Relaxed structures from a DFT study of S on F's site in AlF3 (R-3c)

They can include metastable forms and reference structures, such as a clean host or a free molecule. Learned potentials proposed many of the starting structures, and made any amorphous part.

A periodic cell (Al16F47S, charge -1), relaxed in r2SCAN:
64
Lattice="-4.884 -8.4593 0 -9.768 0 0 -4.884 -2.8198 -8.323" pbc="T T T"
Al -9.769 -2.839 -8.306
F -13.614 -4.128 -7.563
F -9.354 -9.773 -7.418
F -14.237 -9.882 -7.264
F -16.078 -8.126 -7.293
F -11.186 -8.118 -7.297
F -13.64 -7.414 -7.287
F -8.752 -7.341 -7.303
F -11.722 -5.687 -7.304
F -6.871 -5.646 -7.288
F -8.705 -3.883 -7.285
F -11.178 -3.2 -7.284
F -6.253 -3.186 -7.263
Al -12.252 -4.311 -6.28
Al -14.662 -8.47 -6.224
Al -9.723 -8.437 -6.248
Al -7.289 -4.244 -6.237
F -13.187 -5.593 -5.263
F -15.671 -9.521 -5.191
F -10.788 -9.447 -5.221
F -13.222 -8.808 -5.192
F -15.114 -7.092 -5.174
F -10.232 -7.009 -5.232
F -8.339 -5.295 -5.215
F -5.908 -4.653 -5.183
F -10.785 -4.578 -5.213
S -13.323 -2.811 -5.197
F -7.692 -2.822 -5.205
F -8.308 -8.506 -5.134
Al -12.172 -9.86 -4.171
Al -14.608 -5.663 -4.157
Al -9.779 -5.633 -4.182
Al -7.368 -9.788 -4.122
F -6.247 -2.461 -3.151
F -11.756 -8.46 -3.118
F -6.837 -8.413 -3.1
F -13.637 -6.759 -3.098
F -8.757 -6.685 -3.115
F -11.197 -5.98 -3.116
F -6.304 -5.982 -3.111
F -9.354 -4.221 -3.143
F -11.181 -2.442 -3.119
F -8.707 -1.764 -3.127
F -4.467 -4.33 -2.987
F -3.843 -1.517 -2.837
Al -12.193 -7.055 -2.078
Al -7.314 -7.042 -2.073
Al -9.77 -2.806 -2.101
Al -4.842 -2.802 -2.079
F -13.192 -8.128 -1.056
F -10.766 -3.89 -1.05
F -5.898 -3.88 -1.057
F -8.34 -3.19 -1.067
F -10.225 -1.378 -1.115
F -8.342 -8.094 -1.021
F -10.764 -7.396 -1.037
F -5.898 -7.403 -1.025
F -12.607 -5.643 -1.04
F -7.746 -5.641 -1.04
F -3.426 -3.158 -1.023
F -5.343 -1.445 -0.969
Al -12.192 -4.231 -0.004
Al -7.314 -4.238 -0.009
Al -9.726 -0.023 -0.003

A periodic cell (Al16F47S, charge +1), relaxed in r2SCAN:
64
Lattice="-4.884 -8.4593 0 -9.768 0 0 -4.884 -2.8198 -8.323" pbc="T T T"
Al -9.763 -2.821 -8.319
F -13.591 -4.171 -7.59
F -11.075 -8.196 -7.357
F -14.239 -9.881 -7.267
F -16.031 -8.092 -7.32
F -8.716 -7.461 -7.258
F -11.632 -5.75 -7.332
F -6.899 -5.64 -7.309
F -8.71 -3.861 -7.3
F -11.215 -3.192 -7.276
F -13.56 -7.408 -7.244
F -6.18 -3.203 -7.232
F -8.943 -10.158 -6.861
Al -12.203 -4.393 -6.38
Al -14.645 -8.461 -6.246
Al -7.321 -4.248 -6.24
Al -9.783 -8.282 -6.128
S -3.74 -2.701 -5.399
F -13.218 -5.427 -5.278
F -8.409 -5.294 -5.262
F -15.761 -9.5 -5.245
F -10.793 -9.418 -5.221
F -13.252 -8.822 -5.176
F -15.094 -7.091 -5.168
F -10.331 -6.92 -5.204
F -5.946 -4.669 -5.174
F -10.878 -4.508 -5.166
F -7.683 -2.815 -5.21
F -8.371 -8.509 -5.03
Al -12.208 -9.857 -4.155
Al -14.641 -5.675 -4.16
Al -7.326 -9.685 -4.068
Al -9.787 -5.587 -4.146
F -9.299 -4.204 -3.17
F -4.361 -4.144 -3.237
F -11.22 -2.492 -3.24
F -6.244 -2.432 -3.158
F -11.792 -8.445 -3.111
F -13.617 -6.689 -3.109
F -8.717 -6.667 -3.14
F -11.177 -5.941 -3.069
F -8.744 -1.758 -3.116
F -6.757 -8.38 -3.045
F -6.25 -5.941 -3.029
F -3.798 -1.601 -2.92
Al -12.194 -7.037 -2.07
Al -9.782 -2.854 -2.142
Al -4.867 -2.794 -2.064
Al -7.307 -7.015 -2.04
F -10.319 -1.447 -1.176
F -10.804 -3.908 -1.117
F -5.898 -3.939 -1.136
F -8.358 -3.203 -1.058
F -13.251 -8.098 -1.027
F -8.331 -8.112 -1.047
F -10.787 -7.405 -1.024
F -12.646 -5.66 -1.012
F -7.785 -5.664 -1.013
F -3.479 -3.195 -1.011
F -5.339 -1.435 -0.985
F -5.87 -7.374 -0.902
Al -9.775 -0.183 -0.113
Al -7.3 -4.275 -0.044
Al -12.187 -4.237 -0.016

A periodic cell (Al16F47S, charge +3), relaxed in r2SCAN:
64
Lattice="-4.884 -8.4593 0 -9.768 0 0 -4.884 -2.8198 -8.323" pbc="T T T"
F -6.295 -3.187 -7.358
F -14.215 -9.869 -7.312
F -11.149 -8.196 -7.321
F -16.048 -8.094 -7.284
F -8.743 -7.467 -7.266
F -11.618 -5.761 -7.265
F -6.945 -5.635 -7.336
F -11.208 -3.131 -7.309
F -13.578 -7.353 -7.201
F -8.819 -3.904 -7.24
F -13.661 -3.849 -7.223
F -9.236 -10.079 -7.056
Al -14.631 -8.469 -6.263
Al -11.669 -4.41 -6.296
Al -7.354 -4.276 -6.256
Al -9.81 -8.292 -6.15
S -4.002 -2.887 -5.812
F -5.868 -4.699 -5.271
F -15.728 -9.562 -5.244
F -10.756 -9.439 -5.179
F -13.251 -8.861 -5.193
F -15.032 -7.071 -5.155
F -10.253 -6.898 -5.204
F -8.277 -5.371 -5.159
F -13.058 -4.691 -5.208
F -7.646 -2.851 -5.215
F -8.345 -8.813 -5.126
F -10.528 -4.387 -5.07
Al -7.335 -1.417 -4.148
Al -7.183 -9.673 -3.999
Al -5.059 -5.708 -4.047
Al -9.661 -5.643 -4.038
F -3.772 -1.907 -3.282
F -13.624 -6.655 -3.172
F -4.54 -4.269 -3.151
F -11.153 -2.52 -3.226
F -11.825 -8.44 -3.125
F -8.803 -6.873 -3.099
F -11.175 -5.917 -3.11
F -6.478 -5.91 -3.074
F -6.264 -2.445 -3.142
F -8.745 -1.799 -3.108
F -6.746 -8.368 -2.992
F -9.171 -4.299 -3.006
Al -12.19 -7.029 -2.098
Al -9.727 -2.884 -2.083
Al -4.898 -2.86 -2.073
Al -7.403 -6.991 -2.011
F -10.764 -7.411 -1.065
F -10.786 -3.91 -1.086
F -5.944 -3.932 -1.073
F -3.474 -3.21 -1.068
F -10.276 -1.433 -1.131
F -5.252 -1.413 -1.065
F -8.242 -8.188 -1.011
F -13.298 -8.114 -1.042
F -5.907 -7.172 -0.992
F -12.649 -5.682 -1.021
F -7.921 -5.645 -1.003
F -8.352 -3.093 -0.918
Al -5.054 -8.46 -0.251
Al -9.713 -8.438 -0.049
Al -12.197 -4.254 -0.026
Al -7.343 -4.297 -0.023

A periodic cell (Al16F47S, atomic moments summing to 0.7 μB), relaxed in r2SCAN:
64
Lattice="-4.884 -8.4593 0 -9.768 0 0 -4.884 -2.8198 -8.323" pbc="T T T"
Al -9.765 -2.829 -8.307
F -13.589 -4.078 -7.533
F -14.232 -9.881 -7.265
F -9.297 -9.868 -7.292
F -11.174 -8.156 -7.333
F -16.071 -8.128 -7.294
F -13.625 -7.4 -7.273
F -8.747 -7.373 -7.294
F -11.681 -5.723 -7.329
F -6.881 -5.65 -7.287
F -8.72 -3.881 -7.285
F -11.196 -3.188 -7.266
F -6.245 -3.198 -7.263
Al -12.206 -4.376 -6.337
Al -14.655 -8.468 -6.234
Al -9.752 -8.42 -6.25
Al -7.301 -4.245 -6.241
F -13.203 -5.512 -5.261
F -15.695 -9.524 -5.2
F -10.783 -9.458 -5.218
F -13.232 -8.811 -5.189
F -15.113 -7.095 -5.169
F -10.234 -7.006 -5.237
F -8.353 -5.295 -5.224
F -10.814 -4.575 -5.201
F -5.902 -4.645 -5.187
S -13.325 -2.812 -5.196
F -7.689 -2.823 -5.204
F -8.323 -8.585 -5.132
Al -12.184 -9.861 -4.167
Al -14.638 -5.682 -4.154
Al -9.772 -5.635 -4.173
Al -7.322 -9.724 -4.066
F -11.768 -8.455 -3.12
F -6.795 -8.378 -3.073
F -13.636 -6.725 -3.102
F -8.741 -6.7 -3.134
F -11.187 -5.979 -3.111
F -6.298 -5.945 -3.079
F -9.349 -4.223 -3.143
F -4.412 -4.235 -3.113
F -11.195 -2.454 -3.139
F -6.242 -2.451 -3.148
F -8.719 -1.766 -3.124
F -3.82 -1.562 -2.869
Al -12.192 -7.05 -2.079
Al -7.323 -7.018 -2.053
Al -9.765 -2.816 -2.1
Al -4.863 -2.798 -2.051
F -13.217 -8.114 -1.065
F -10.776 -3.886 -1.061
F -5.897 -3.924 -1.093
F -8.338 -3.177 -1.053
F -10.23 -1.382 -1.118
F -8.338 -8.106 -1.032
F -10.773 -7.401 -1.029
F -5.902 -7.358 -0.986
F -12.617 -5.643 -1.04
F -7.799 -5.64 -1.041
F -3.447 -3.17 -1.018
F -5.348 -1.442 -0.966
Al -7.321 -4.262 -0.029
Al -12.19 -4.235 -0.004
Al -9.748 -0.025 -0.032

A periodic cell (Al16F47S, charge +2, atomic moments summing to 0.7 μB), relaxed in r2SCAN:
64
Lattice="-4.884 -8.4593 0 -9.768 0 0 -4.884 -2.8198 -8.323" pbc="T T T"
F -11.086 -8.205 -7.365
F -13.568 -4.057 -7.443
F -14.223 -9.87 -7.294
F -16.036 -8.093 -7.314
F -11.576 -5.77 -7.349
F -6.928 -5.634 -7.328
F -8.745 -3.863 -7.298
F -11.218 -3.171 -7.253
F -6.212 -3.207 -7.255
F -8.715 -7.459 -7.237
F -13.547 -7.385 -7.231
F -9.065 -10.162 -6.852
Al -12.084 -4.442 -6.397
Al -14.636 -8.461 -6.269
Al -7.352 -4.253 -6.25
Al -9.809 -8.255 -6.133
S -4.086 -2.706 -5.419
F -15.766 -9.545 -5.272
F -13.226 -5.28 -5.292
F -8.417 -5.3 -5.258
F -10.818 -9.379 -5.206
F -13.272 -8.832 -5.176
F -15.075 -7.099 -5.172
F -10.321 -6.908 -5.189
F -5.962 -4.697 -5.204
F -7.678 -2.817 -5.209
F -8.367 -8.662 -5.05
F -10.854 -4.479 -5.138
Al -14.668 -5.685 -4.163
Al -12.238 -9.854 -4.144
Al -9.765 -5.591 -4.113
Al -7.216 -9.657 -4.017
F -4.398 -4.119 -3.298
F -8.705 -6.709 -3.158
F -11.197 -2.504 -3.233
F -6.256 -2.422 -3.154
F -11.82 -8.441 -3.104
F -13.608 -6.658 -3.129
F -11.164 -5.935 -3.055
F -9.26 -4.221 -3.133
F -8.76 -1.759 -3.098
F -3.786 -1.692 -3.077
F -6.706 -8.362 -3.021
F -6.266 -5.927 -3.033
Al -12.201 -7.031 -2.068
Al -9.757 -2.874 -2.112
Al -4.887 -2.812 -2.066
Al -7.313 -6.996 -2.032
F -8.319 -8.13 -1.067
F -5.901 -3.961 -1.147
F -10.793 -3.921 -1.107
F -3.477 -3.202 -1.051
F -10.302 -1.472 -1.137
F -13.267 -8.101 -1.016
F -10.797 -7.408 -1.019
F -12.663 -5.664 -1.003
F -7.829 -5.655 -1.022
F -8.343 -3.164 -1.01
F -5.313 -1.426 -1.018
F -5.882 -7.346 -0.904
Al -7.3 -4.292 -0.051
Al -9.809 -0.161 -0.133
Al -9.752 -8.448 -0.014
Al -12.191 -4.239 -0.021

A periodic cell (Al16F47S, charge +5), relaxed in r2SCAN:
64
Lattice="-4.884 -8.4593 0 -9.768 0 0 -4.884 -2.8198 -8.323" pbc="T T T"
F -14.27 -9.852 -7.283
F -16.124 -8.098 -7.3
F -8.825 -7.45 -7.287
F -11.713 -5.892 -7.268
F -7.03 -5.633 -7.261
F -6.243 -3.183 -7.309
F -13.569 -7.325 -7.203
F -8.815 -3.78 -7.239
F -11.688 -2.625 -7.247
F -9.23 -10.078 -7.14
F -11.262 -8.195 -7.106
F -13.355 -4.055 -6.76
Al -14.789 -8.476 -6.271
Al -9.653 -8.573 -6.246
Al -7.341 -4.225 -6.228
Al -12.19 -7.054 -5.959
S -12.445 -3.09 -6.026
F -11.367 -4.03 -5.526
F -13.054 -8.558 -5.271
F -5.838 -4.661 -5.289
F -15.752 -9.614 -5.208
F -10.503 -6.906 -5.212
F -8.551 -5.23 -5.206
F -7.656 -2.758 -5.222
F -10.684 -9.457 -5.098
F -8.263 -8.69 -5.129
F -15.135 -7.154 -5.128
F -13.062 -5.838 -5.079
Al -4.907 -5.675 -4.113
Al -7.27 -1.444 -4.08
Al -7.243 -9.505 -3.897
Al -9.676 -5.696 -3.943
F -4.329 -4.144 -3.332
F -11.296 -2.425 -3.184
F -8.832 -1.694 -3.24
F -3.837 -1.618 -3.162
F -11.84 -8.422 -3.107
F -8.704 -6.839 -3.115
F -11.201 -5.947 -3.103
F -6.391 -5.737 -3.129
F -9.425 -4.167 -3.148
F -6.285 -2.481 -3.064
F -6.59 -8.218 -3.004
F -13.76 -6.712 -2.95
Al -7.24 -6.835 -2.059
Al -4.79 -2.805 -2.147
Al -9.848 -2.725 -2.129
Al -12.243 -7.05 -2.014
F -8.074 -8.061 -1.054
F -7.913 -5.502 -1.082
F -5.804 -3.951 -1.148
F -3.414 -3.151 -1.109
F -8.354 -2.918 -1.101
F -10.281 -1.277 -1.125
F -10.731 -7.441 -1.035
F -12.606 -5.652 -0.995
F -10.75 -3.798 -1.02
F -5.221 -1.394 -1.01
F -13.247 -8.169 -0.93
F -5.854 -6.964 -0.936
Al -7.319 -4.053 -0.343
Al -9.509 -8.405 -0.175
Al -5.077 -8.299 -0.186
Al -2.46 -4.189 -0.029

A periodic cell (Al16F47S, charge +4, atomic moments summing to 0.8 μB), relaxed in r2SCAN:
64
Lattice="-4.884 -8.4593 0 -9.768 0 0 -4.884 -2.8198 -8.323" pbc="T T T"
F -14.262 -9.826 -7.277
F -16.148 -8.078 -7.303
F -8.831 -7.353 -7.264
F -11.728 -5.87 -7.26
F -6.993 -5.597 -7.264
F -6.326 -3.122 -7.294
F -9.263 -9.927 -7.204
F -13.583 -7.312 -7.193
F -13.646 -3.899 -7.216
F -8.832 -3.793 -7.239
F -11.482 -2.992 -7.222
F -11.288 -8.138 -7.144
Al -14.822 -8.473 -6.271
Al -9.644 -8.53 -6.255
Al -7.344 -4.183 -6.233
S -12.305 -3.665 -6.067
Al -12.208 -7.039 -5.949
F -13.067 -8.521 -5.257
F -10.869 -4.121 -5.273
F -15.732 -9.599 -5.213
F -10.526 -6.893 -5.224
F -8.482 -5.227 -5.2
F -5.864 -4.624 -5.248
F -7.696 -2.725 -5.203
F -10.722 -9.414 -5.133
F -8.271 -8.698 -5.142
F -15.139 -7.124 -5.139
F -13.087 -5.778 -5.109
Al -4.953 -5.659 -4.095
Al -7.271 -1.414 -4.074
Al -7.248 -9.578 -3.962
Al -9.714 -5.581 -3.995
F -4.365 -4.167 -3.27
F -11.27 -2.423 -3.159
F -3.842 -1.666 -3.2
F -8.812 -1.648 -3.2
F -11.814 -8.383 -3.121
F -8.745 -6.747 -3.126
F -11.218 -5.902 -3.114
F -6.397 -5.787 -3.081
F -9.354 -4.135 -3.095
F -6.289 -2.469 -3.077
F -6.674 -8.264 -3.047
F -13.741 -6.701 -3
Al -4.804 -2.79 -2.138
Al -9.824 -2.699 -2.095
Al -12.246 -7.008 -2.01
Al -7.274 -6.919 -2.039
F -8.194 -8.095 -1.071
F -5.8 -3.943 -1.128
F -3.414 -3.09 -1.096
F -8.324 -2.96 -1.093
F -10.251 -1.288 -1.086
F -13.22 -8.112 -0.979
F -10.762 -7.387 -1.008
F -12.641 -5.585 -1.018
F -7.886 -5.559 -1.039
F -10.752 -3.793 -1.014
F -5.268 -1.384 -1.027
F -5.874 -7.149 -0.942
Al -7.309 -4.104 -0.317
Al -9.606 -8.405 -0.12
Al -4.95 -8.379 -0.041
Al -2.466 -4.148 -0.025

A periodic cell (Al16F47S, charge +2, atomic moments summing to 0.7 μB), relaxed in r2SCAN:
64
Lattice="-4.884 -8.4593 0 -9.768 0 0 -4.884 -2.8198 -8.323" pbc="T T T"
F -11.699 -5.713 -7.357
F -14.226 -9.875 -7.338
F -9.371 -9.825 -7.275
F -16.093 -8.11 -7.311
F -11.249 -8.146 -7.318
F -13.666 -7.337 -7.275
F -8.788 -7.349 -7.323
F -6.948 -5.623 -7.338
F -8.789 -3.895 -7.284
F -11.224 -3.224 -7.258
F -6.297 -3.16 -7.283
F -13.645 -3.749 -6.988
Al -14.648 -8.477 -6.311
Al -9.81 -8.349 -6.269
Al -12.024 -4.453 -6.269
Al -7.356 -4.253 -6.257
F -15.682 -9.632 -5.313
F -10.224 -6.947 -5.252
F -5.9 -4.719 -5.267
S -4.024 -2.858 -5.283
F -10.793 -9.39 -5.184
F -13.253 -8.823 -5.232
F -8.293 -8.746 -5.203
F -15.117 -7.161 -5.167
F -13.174 -5.396 -5.228
F -8.365 -5.285 -5.192
F -7.677 -2.823 -5.215
F -10.778 -4.467 -5.092
Al -12.231 -9.85 -4.173
Al -14.699 -5.758 -4.156
Al -16.921 -9.641 -4.116
Al -9.758 -5.629 -4.107
F -3.827 -1.924 -3.448
F -4.487 -4.283 -3.173
F -6.281 -2.476 -3.161
F -11.201 -2.424 -3.171
F -11.829 -8.473 -3.092
F -13.681 -6.754 -3.093
F -8.787 -6.774 -3.146
F -11.211 -5.988 -3.11
F -6.384 -5.94 -3.123
F -9.327 -4.238 -3.07
F -8.77 -1.754 -3.133
F -6.812 -8.374 -3.045
Al -12.222 -7.058 -2.065
Al -7.391 -6.976 -2.058
Al -4.956 -2.916 -2.06
Al -9.757 -2.805 -2.073
F -8.321 -8.146 -1.06
F -7.912 -5.624 -1.056
F -5.939 -3.989 -1.08
F -10.796 -3.853 -1.07
F -3.464 -3.166 -1.141
F -5.265 -1.435 -1.111
F -13.244 -8.12 -0.968
F -10.802 -7.427 -1.027
F -5.945 -7.246 -1.026
F -12.653 -5.642 -1.049
F -8.335 -3.104 -1.009
F -10.173 -1.369 -1.017
Al -4.987 -8.349 -0.078
Al -7.382 -4.28 -0.04
Al -12.22 -4.223 -0.037
Al -4.88 -0.018 -0.028

A periodic cell (Al16F47S, charge +1), relaxed in r2SCAN:
64
Lattice="-4.884 -8.4593 0 -9.768 0 0 -4.884 -2.8198 -8.323" pbc="T T T"
Al -14.671 -11.267 -8.297
F -13.594 -4.13 -7.543
F -11.1 -8.192 -7.373
F -14.239 -9.888 -7.254
F -16.057 -8.115 -7.321
F -8.735 -7.461 -7.291
F -13.583 -7.42 -7.254
F -11.639 -5.735 -7.345
F -6.938 -5.646 -7.308
F -8.754 -3.87 -7.29
F -11.25 -3.166 -7.232
F -6.238 -3.214 -7.249
F -9.096 -10.108 -6.941
Al -12.227 -4.4 -6.358
Al -14.671 -8.483 -6.251
Al -9.772 -8.361 -6.179
Al -7.347 -4.246 -6.248
F -13.24 -5.514 -5.327
F -15.784 -9.551 -5.246
F -10.833 -9.402 -5.209
F -13.287 -8.82 -5.164
F -15.15 -7.132 -5.171
F -10.276 -6.957 -5.233
F -8.414 -5.281 -5.249
F -5.957 -4.694 -5.192
F -10.906 -4.537 -5.153
F -7.689 -2.819 -5.204
S -3.845 -2.807 -5.22
F -8.359 -8.569 -5.065
Al -12.229 -9.854 -4.156
Al -14.656 -5.724 -4.214
Al -9.791 -5.61 -4.153
Al -7.341 -9.694 -4.048
F -4.234 -4.009 -3.435
F -9.351 -4.209 -3.153
F -11.245 -2.472 -3.183
F -6.239 -2.43 -3.158
F -11.822 -8.454 -3.096
F -6.755 -8.363 -3.055
F -8.702 -6.671 -3.149
F -13.624 -6.646 -3.11
F -11.177 -5.981 -3.084
F -8.752 -1.767 -3.114
F -6.223 -5.908 -3.028
F -3.82 -1.518 -2.865
Al -12.203 -7.039 -2.066
Al -9.787 -2.834 -2.112
Al -7.305 -7.008 -2.036
Al -4.878 -2.725 -2.041
F -5.876 -3.931 -1.164
F -10.8 -3.887 -1.081
F -8.346 -3.187 -1.053
F -3.481 -3.198 -1.054
F -10.274 -1.407 -1.138
F -13.255 -8.077 -1.025
F -8.347 -8.093 -1.031
F -10.8 -7.395 -1.008
F -12.645 -5.64 -1.04
F -7.788 -5.64 -1.038
F -5.383 -1.418 -0.95
F -5.883 -7.35 -0.905
Al -7.302 -4.269 -0.044
Al -12.2 -4.24 -0.018
Al -9.767 -0.109 -0.049

A periodic cell (Al38F113S, charge -1), relaxed in r2SCAN:
152
Lattice="0 0 -12.4844 7.326 9.8692 4.1615 12.21 -1.4099 -4.1615" pbc="T T T"
F 12.6 0.094 -15.742
Al 12.252 1.428 -14.565
F 11.739 2.875 -13.56
F 6.306 0.338 -13.527
F 11.177 0.425 -13.54
F 8.738 1.055 -13.509
F 13.661 1.37 -13.446
Al 4.873 -0.017 -12.483
Al 9.796 0.002 -12.491
Al 12.21 4.226 -12.494
F 10.833 -1.045 -11.462
F 12.647 5.638 -11.457
F 8.369 -0.361 -11.442
F 5.286 1.396 -11.436
F 10.189 1.41 -11.44
F 8.335 3.148 -11.442
F 13.222 3.178 -11.433
F 5.894 3.871 -11.44
F 10.781 3.89 -11.438
F 15.664 3.925 -11.429
F 15.689 7.405 -11.448
F 18.156 8.092 -11.43
Al 4.867 2.81 -10.393
Al 9.772 2.809 -10.407
Al 14.656 2.842 -10.388
Al 12.215 7.034 -10.411
Al 17.122 7.041 -10.402
S 1.322 0.006 -9.36
F 6.913 0.001 -9.369
F 8.759 1.742 -9.364
F 6.318 2.476 -9.364
F 11.197 2.472 -9.36
F 4.465 4.246 -9.372
F 9.338 4.205 -9.369
F 14.224 4.246 -9.358
F 11.202 5.941 -9.399
F 6.309 5.982 -9.369
F 16.067 5.991 -9.375
F 8.756 6.667 -9.393
F 13.639 6.707 -9.36
F 11.806 8.446 -9.388
F 16.715 8.457 -9.366
F 11.729 -0.025 -9.281
F 3.868 1.793 -9.333
F 13.642 1.784 -9.338
Al 7.328 1.408 -8.323
Al 12.207 1.402 -8.316
Al 2.394 1.496 -8.274
Al 4.881 5.642 -8.325
Al 9.77 5.611 -8.341
Al 14.655 5.644 -8.319
Al 7.359 9.84 -8.329
F 8.358 8.555 -7.575
F 8.348 0.344 -7.284
F 13.235 0.346 -7.286
F 5.915 1.063 -7.272
F 10.782 1.09 -7.251
F 7.748 2.816 -7.284
F 12.636 2.815 -7.277
F 2.937 2.884 -7.25
F 10.783 4.532 -7.303
F 5.891 4.563 -7.291
F 15.667 4.568 -7.288
F 8.335 5.274 -7.298
F 13.218 5.301 -7.286
F 5.307 7.048 -7.297
F 10.26 6.98 -7.32
F 15.08 7.044 -7.278
F 13.249 8.799 -7.299
F 10.792 9.45 -7.329
F 3.465 0.41 -7.239
F 1.034 1.307 -6.994
Al 9.718 8.367 -6.294
Al 0.034 0.024 -6.238
Al 4.874 0.008 -6.245
Al 9.776 -0.003 -6.236
Al 7.322 4.225 -6.238
Al 12.209 4.223 -6.247
Al 14.658 8.458 -6.243
F 8.777 7.082 -5.285
F 11.189 -0.375 -5.212
F 6.308 -0.349 -5.2
F 4.474 1.41 -5.178
F 9.345 1.401 -5.189
F 14.247 1.417 -5.213
F 6.314 3.132 -5.212
F 11.199 3.159 -5.205
F 3.878 3.919 -5.17
F 8.755 3.872 -5.201
F 13.656 3.895 -5.224
F 6.854 5.577 -5.17
F 11.797 5.62 -5.2
F 16.675 5.644 -5.215
F 13.642 7.392 -5.204
F 18.515 7.419 -5.193
F 6.293 8.028 -5.19
F 11.193 8.069 -5.237
F 16.077 8.116 -5.198
Al 4.89 2.822 -4.158
Al 9.774 2.816 -4.153
Al 14.655 2.826 -4.17
Al 7.368 7.026 -4.167
Al 12.192 7.054 -4.175
Al 17.102 7.051 -4.169
F 13.214 2.527 -3.15
F 2.881 -0.006 -3.12
F 7.744 -0.002 -3.12
F 5.899 1.747 -3.117
F 10.784 1.776 -3.117
F 3.461 2.479 -3.119
F 8.336 2.475 -3.112
F 5.315 4.213 -3.104
F 10.191 4.23 -3.118
F 15.08 4.242 -3.136
F 8.325 5.93 -3.092
F 13.222 5.993 -3.128
F 5.902 6.674 -3.127
F 10.775 6.698 -3.119
F 15.667 6.708 -3.126
F 12.613 8.465 -3.131
F 17.5 8.457 -3.121
F 7.714 8.362 -2.99
Al 2.451 1.409 -2.085
Al 7.324 1.404 -2.076
Al 4.895 5.64 -2.086
Al 9.768 5.633 -2.073
Al 14.651 5.642 -2.091
F 1.434 0.342 -1.077
F 13.641 4.575 -1.052
F 3.88 1.066 -1.046
F 6.901 2.813 -1.036
F 3.879 4.578 -1.045
F 8.767 4.556 -1.021
F 6.314 5.288 -1.031
F 11.2 5.322 -1.028
F 16.08 5.301 -1.046
F 9.351 7.041 -1.033
F 14.237 7.048 -1.042
F 11.205 8.793 -1.037
F 16.074 8.802 -1.046
F 8.76 9.523 -1.004
Al 7.323 4.22 0.006
Al 9.775 8.453 0.002
Al 14.656 8.458 -0.002
F 3.452 3.171 1.033
F 7.737 5.628 1.04
F 5.895 7.365 1.008
F 10.79 7.381 1.034
F 8.35 8.101 1.042
F 13.234 8.105 1.039
Al 7.318 7.049 2.074
F 6.845 8.479 3.036
